Computed properties of TaZrSi2 (Pmc21)

This crystal was derived from HfZrSi2 (Pmc21; itself made from HfSi by substitution) by replacing Hf by Ta.

Method
PBE: plane-wave DFT (VASP), gave the structure
MACE-MPA-0: machine-learned potential, relaxed for itself

Computing times, on virtual CPUs of a shared server
Method | k-points | One run
PBE (VASP) | 9×7×5 | not given
r2SCAN (Quantum ESPRESSO) | 9×7×5 | 5.7 min on 4 CPUs
MACE-MPA-0 | n/a | under 1 s on 1 CPU
One run is the wall time to compute the 8-atom cell from scratch, at fixed geometry with those k-points, plus any analysis of its bands, orbitals and charges, which differs between methods.

The density of states is a broadened average over interpolated bands, and can be 20% or more from the value at the Fermi level itself.

Structure
The crystal is orthorhombic (Pmc21). Its primitive cell in fractional coordinates:
a, b, c = 3.788, 5.156, 6.743 Å; α, β, γ = 90°, 90°, 90°
Si 0 0.6095 0.544
Si 0.5 0.8828 0.4567
Si 0.5 0.1172 0.9567
Si 0 0.3905 0.044
Zr 0 0.1226 0.675
Zr 0 0.8774 0.175
Ta 0.5 0.3726 0.3243
Ta 0.5 0.6274 0.8243

Properties
Formation energy (eV/atom): PBE gives −0.656, MACE-MPA-0 gives −0.673
Volume per atom (Å³): PBE gives 16.46, MACE-MPA-0 gives 16.46
Bulk modulus (GPa): MACE-MPA-0 gives 173
Density of states at E_F (states/eV per atom): PBE gives 0.43

It has no band gap in PBE, and the states at the Fermi level are mainly Ta d and Zr d.

Stability
At 0 K, MACE-MPA-0 finds no imaginary vibration in a supercell of 64 atoms.